Computed properties of Rb2HgSnSe4 (I-42m)

Rb2HgSnSe4 was derived from K2HgSnSe4 (I-42m) by replacing K by Rb.

PBEsol: plane-wave DFT (VASP), gave the structure
HSE06: hybrid DFT (VASP), relaxed for itself
SevenNet-l3i5: machine-learned potential, relaxed for itself

Computing times, on virtual CPUs of a shared Intel Xeon server
Method | k-points | One run
PBEsol (VASP) | 5×5×5 | 1.9 min on 1 CPU
r2SCAN (VASP) | 5×5×5 | 3.2 min on 1 CPU
DD-r2SCANH (VASP) | 3×3×3 | 4 min on 6 CPUs
HSE06 (VASP) | 3×3×3 | 2.6 min on 16 CPUs
SevenNet-l3i5 | n/a | under 1 s on 1 CPU
One run is the wall time to compute the 8-atom cell from scratch, at fixed geometry with those k-points, plus any analysis of its bands, orbitals and charges, which differs between methods. One run of DD-r2SCANH (VASP) leaves out the run for its permittivity. Semilocal runs correct the energies, forces and stresses of HSE06 (VASP) for a coarse k-mesh, and a single run's time leaves them out.

Spin-orbit coupling is left out of the properties listed below, though the crystal holds Hg. The HSE06 k-mesh is coarse, which can put its gap about 0.05 eV off.

data_Rb2HgSnSe4
_symmetry_space_group_name_H-M 'I-42m'
_symmetry_Int_Tables_number 121
_cell_length_a 8.238
_cell_length_b 8.238
_cell_length_c 7.056
_cell_angle_alpha 90
_cell_angle_beta 90
_cell_angle_gamma 90
loop_
_atom_site_label
_atom_site_fract_x
_atom_site_fract_y
_atom_site_fract_z
Rb1 0 0.5 0
Se1 0.3316 0.3316 0.2333
Sn1 0 0 0.5
Hg1 0 0 0

Sn has 4 Se at 2.56 Å; Hg has 4 Se at 2.72 Å.

Property | Method and value
Band gap (eV) | PBEsol gives 1.48, HSE06 gives 2.45
Formation energy (eV/atom) | PBEsol gives −0.719, HSE06 gives −0.828, SevenNet-l3i5 gives −0.738
Volume per atom (Å³) | PBEsol gives 29.93, HSE06 gives 31.79, SevenNet-l3i5 gives 32.64
Mean static permittivity | PBEsol gives 10.5
Bulk modulus (GPa) | PBEsol gives 21, SevenNet-l3i5 gives 15
Harmonic-mean electron mass (m_e) | PBEsol gives 0.221, HSE06 gives 0.249

In PBEsol the gap is direct; the valence edge is mainly Se p; the conduction edge is mainly Se p and Se s. HLE16 in the program VASP disagrees on the harmonic-mean electron mass, giving 0.724 m_e.

At 0 K, PBEsol finds no imaginary vibration at the zone centre.